Relaxed structures: LiCa2Mg

Films of LiCa2Mg with (110) faces were cut to different thicknesses. Each has the bulk's composition, and bare surfaces. The in-plane lattice was held at the bulk's, and all atoms relaxed.

The (110) surface of LiCa2Mg (Fm-3m), 5.6 Å film, relaxed in PBE (VASP):
8
Lattice="5.6231 0 0 0 7.9523 0 0 0 15.812" pbc="T T F"
Ca 0 2.018 6.546
Ca 0 5.935 6.546
Li 2.812 0 6.666
Mg 2.812 3.976 6.668
Mg 0 0 9.144
Li 0 3.976 9.146
Ca 2.812 1.959 9.266
Ca 2.812 5.994 9.266

The (110) surface of LiCa2Mg (Fm-3m), 8.4 Å film, relaxed in PBE (VASP):
12
Lattice="5.6231 0 0 0 7.9523 0 0 0 18.6239" pbc="T T F"
Li 2.812 0 6.606
Ca 0 2.012 6.619
Ca 0 5.94 6.619
Mg 2.812 3.976 6.664
Mg 0 0 9.312
Ca 2.812 1.961 9.312
Li 0 3.976 9.312
Ca 2.812 5.991 9.312
Li 2.812 0 12.018
Ca 0 2.012 12.005
Mg 2.812 3.976 11.96
Ca 0 5.94 12.005

The (110) surface of LiCa2Mg (Fm-3m), 11.2 Å film, relaxed in PBE (VASP):
16
Lattice="5.6231 0 0 0 7.9523 0 0 0 21.4359" pbc="T T F"
Ca 0 2.024 6.582
Ca 0 5.928 6.582
Li 2.812 0 6.711
Mg 2.812 3.976 6.7
Mg 0 0 9.239
Li 0 3.976 9.257
Ca 2.812 1.986 9.377
Ca 2.812 5.967 9.377
Ca 0 1.991 12.059
Ca 0 5.962 12.059
Li 2.812 0 12.178
Mg 2.812 3.976 12.197
Mg 0 0 14.736
Li 0 3.976 14.725
Ca 2.812 1.952 14.854
Ca 2.812 6 14.854
